Computed properties of LaYCo4P4 (C2/m)

The starting structure is that of LaNi2P2 (I4/mmm), with half of the La replaced by Y and Ni replaced by Co in one ordered arrangement.

GPAW relaxed the cell in PBE, with GPAW's PBE PAW data sets, plane waves to 650 eV, Gaussian smearing of 0.1 eV. A copy was also relaxed with the machine-learned potential SevenNet-0.

Computing times, on virtual CPUs of a shared server
Method | k-points | One run
PBE (GPAW) | 10×10×5 | 8.3 min on 8 CPUs
SevenNet-0 | n/a | under 1 s on 1 CPU
One run is the wall time to compute the 10-atom cell from scratch, at fixed geometry with those k-points, plus any analysis of its bands, orbitals and charges, which differs between methods.

The density of states is a broadened average over interpolated bands, and can be 20% or more from the value at the Fermi level itself. The formation energy's elemental references include orthorhombic P. Bulk LaYCo4P4 was computed with parallel spins. At its relaxed geometry under PBE, one antiparallel start ends about 70 meV per magnetic atom higher, and no other order was tried. The k-mesh alone can make changes of about 3% in the density of states, so its trend here is hardly resolved.

The crystal is monoclinic, C2/m (No. 12), with a = 10.419 Å, b = 3.900 Å, c = 7.805 Å, β = 112.0°. Its sites are P 4i (0.6332, 0, 0.313), 4i (0.3686, 0, 0.181); Co 4i (0.7491, 0, 0.122), 4i (0.2486, 0, 0.372); Y 2a (0, 0, 0); La 2c (0, 0, 1/2).

At 0 K, SevenNet-0 finds no imaginary vibration in a supercell of 80 atoms.

Property | PBE | SevenNet-0
Formation energy (eV/atom) | −0.995 | −1.018
Spin moment per atom (μB) | 0.30 | n/a
Volume per atom (Å³) | 14.71 | 14.69
Bulk modulus (GPa) | n/a | 119
Density of states at E_F (states/eV per atom) | 0.45 | n/a

It has no band gap in PBE, and the states at the Fermi level are mainly Co d.